Relaxed structures: GeSi4C7

In GeSi4C7, every Ge atom was replaced by Sn or Pb. Each began in the structure of GeSi4C7, and the atoms and the lattice relaxed within its symmetry.

GeSi4C7 (Amm2), unstable to distortion according to a learned potential, relaxed in rev-vdW-DF2 (VASP):
{"group": "Amm2", "cell": {"a": 6.641, "b": 2.888, "c": 16.707}, "sites": [["C", "2a", 0, 0, 0.4559], ["C", "2a", 0, 0, 0.7879], ["C", "2a", 0, 0, 0.9896], ["C", "2b", 0.5, 0, 0.2122], ["C", "2b", 0.5, 0, 0.2997], ["C", "2b", 0.5, 0, 0.5795], ["C", "2b", 0.5, 0, 0.667], ["Ge", "2a", 0, 0, 0.3479], ["Si", "2a", 0, 0, 0.0943], ["Si", "2a", 0, 0, 0.6866], ["Si", "2b", 0.5, 0, 0.0151], ["Si", "2b", 0.5, 0, 0.8643]]}

PbSi4C7 (Amm2), unstable to distortion according to a learned potential, relaxed in rev-vdW-DF2 (VASP):
{"group": "Amm2", "cell": {"a": 5.701, "b": 2.66, "c": 23.26}, "sites": [["C", "2a", 0, 0, 0.4559], ["C", "2a", 0, 0, 0.7375], ["C", "2a", 0, 0, 0.9671], ["C", "2b", 0.5, 0, 0.2306], ["C", "2b", 0.5, 0, 0.2895], ["C", "2b", 0.5, 0, 0.6394], ["C", "2b", 0.5, 0, 0.699], ["Pb", "2a", 0, 0, 0.326], ["Si", "2a", 0, 0, 0.0638], ["Si", "2a", 0, 0, 0.6616], ["Si", "2b", 0.5, 0, 0.0831], ["Si", "2b", 0.5, 0, 0.8464]]}

SnSi4C7 (Amm2), held on the lattice of GeSi4C7, relaxed in r2SCAN+rVV10 (VASP):
{"group": "Amm2", "cell": {"a": 6.882, "b": 2.87, "c": 16.609}, "sites": [["C", "2a", 0, 0, 0.214], ["C", "2a", 0, 0, 0.5269], ["C", "2a", 0, 0, 0.9978], ["C", "2b", 0.5, 0, 0.3417], ["C", "2b", 0.5, 0, 0.4294], ["C", "2b", 0.5, 0, 0.7082], ["C", "2b", 0.5, 0, 0.7958], ["Si", "2a", 0, 0, 0.3103], ["Si", "2a", 0, 0, 0.8971], ["Si", "2b", 0.5, 0, 0.143], ["Si", "2b", 0.5, 0, 0.9943], ["Sn", "2a", 0, 0, 0.6417]]}

SnSi4C7 (Amm2), held on the lattice of GeSi4C7, relaxed in rev-vdW-DF2 (VASP):
{"group": "Amm2", "cell": {"a": 6.64, "b": 2.888, "c": 16.707}, "sites": [["C", "2a", 0, 0, 0.4686], ["C", "2a", 0, 0, 0.7814], ["C", "2a", 0, 0, 0.9974], ["C", "2b", 0.5, 0, 0.2087], ["C", "2b", 0.5, 0, 0.2959], ["C", "2b", 0.5, 0, 0.5759], ["C", "2b", 0.5, 0, 0.6632], ["Si", "2a", 0, 0, 0.0982], ["Si", "2a", 0, 0, 0.685], ["Si", "2b", 0.5, 0, 0.011], ["Si", "2b", 0.5, 0, 0.8611], ["Sn", "2a", 0, 0, 0.3537]]}
